Monoclinic ScSb3Se4S2 from first principles

ScSb3Se4S2 was built from ScSb3Se4Te2 (Pm; itself made from Sb2Se2Te by substitution) by replacing Te by S.

Method
Structure relaxed by HSE06+D3 in the program VASP. Relaxed separately: r2SCAN+D3(BJ) (VASP).

Computing times, on virtual CPUs of a shared Intel Xeon server
Method | k-points | One run
HSE06+D3 (VASP) | 3×4×2 | not given
r2SCAN+D3(BJ) (VASP) | 4×6×3 | not given
GLLB-SC (GPAW) | 4×6×3 | 4 min on 2 CPUs
LC-ωPBE (VASP) | 2×3×2 | not given
One run is the wall time to compute the 10-atom cell from scratch, at fixed geometry with those k-points, plus any analysis of its bands, orbitals and charges, which differs between methods. Semilocal runs correct the energies, forces and stresses of HSE06+D3 (VASP) for a coarse k-mesh, and a single run's time leaves them out.

Spin-orbit coupling is left out of the properties listed below, though the crystal holds Sb. The formation energy's elemental references include the S8 molecule. HSE06+D3 (VASP): In tests on layered crystals, this functional mostly had a layer's own lattice within 1%, but put the layers 2 to 3% too far apart. The HSE06+D3 k-mesh is coarse, which can put its gap about 0.05 eV off.

Properties
Property | Method and value
Band gap (eV) | HSE06+D3 gives 1.07, r2SCAN+D3(BJ) gives 0.74
Formation energy (eV/atom) | r2SCAN+D3(BJ) gives −0.701
Volume per atom (Å³) | HSE06+D3 gives 26.24, r2SCAN+D3(BJ) gives 25.76

In HSE06+D3 the gap is indirect. LC-ωPBE typically makes a semiconductor's gap 4.5 eV too wide. The hybrid LC-ωPBE in the program VASP disagrees on the band gap, giving 5.21 eV. Rev-vdW-DF2 in the program VASP disagrees on the band gap, giving 0.47 eV. M11-L in the program VASP has no result, as it failed a test of convergence.

Stability
At 0 K, the machine-learned potential PET-OMat-S+D3(BJ) finds no imaginary vibration in a supercell of 80 atoms.

Structure
The crystal is monoclinic (Pm). Its primitive cell in JSON:
{"lattice_angstrom": [[7.0082, 0.0, -0.0247], [0.0, 3.8833, 0.0], [-2.3699, 0.0, 9.65]], "species": ["Sc", "Se", "Se", "Se", "Se", "Sb", "Sb", "Sb", "S", "S"], "fractional": [[0.6269, 0.0, 0.8396], [0.9842, 0.0, 0.0152], [0.2401, 0.0, 0.6734], [0.5259, 0.5, 0.0081], [0.7279, 0.5, 0.6807], [0.4057, 0.0, 0.2328], [0.1007, 0.5, 0.8122], [0.8758, 0.5, 0.1962], [0.7657, 0.0, 0.3497], [0.3053, 0.5, 0.3666]]}